Orthorhombic TaVS5 from first principles

TaVS5 was built from TaVO5 (Pmn21; itself made from Ta2O5 by substitution) by replacing O by S.

How was it computed?
We optimised the atoms and lattice with plane-wave PBE in VASP, keeping the symmetry. We then ran the hybrid HSE06 (VASP) on the result.

Computing times, on virtual CPUs of a shared server
Method | k-points | One run
PBE (VASP) | 6×6×2 | 2.7 min on 8 CPUs
HSE06 (VASP) | 3×3×1 | 20 min on 4 CPUs
One run is the wall time to compute the 14-atom cell from scratch, at fixed geometry with those k-points, plus any analysis of its bands, orbitals and charges, which differs between methods.

The cell's proportions changed by 49% as it relaxed. The formation energy's elemental references include the S8 molecule.

Where are the atoms?
The crystal is orthorhombic (Pmn21). Its primitive cell in extended XYZ format, in Å:
14
Lattice="4.4607 0 0 0 6.7382 0 0 0 14.2135" pbc="T T T"
S 2.23 0.377 11.676
S 0 0.059 9.689
S 0 6.361 4.569
S 2.23 6.679 2.583
S 0 4.05 1.811
S 2.23 2.69 5.077
S 2.23 2.688 8.918
S 2.23 6.425 7.238
S 0 0.314 0.131
S 0 4.048 12.184
V 2.23 0.709 9.236
V 0 6.029 2.129
Ta 0 6.203 12.127
Ta 2.23 0.535 5.02

Ta has 5 S at 2.16 to 2.51 Å; V has 5 S at 2.00 to 2.46 Å.

What does the calculation predict?
Property | PBE | HSE06
Band gap (eV) | 0.73 | 1.61
Formation energy (eV/atom) | −0.609 | n/a
Volume per atom (Å³) | 30.52 | n/a
Harmonic-mean hole mass (m_e) | 1.14 | n/a

In PBE the gap is direct; the valence edge is mainly S p; the conduction edge is mainly V d and Ta d. Local-orbital vdW-DF-C09 in the program SIESTA has no result, as it relaxes the crystal to another structure.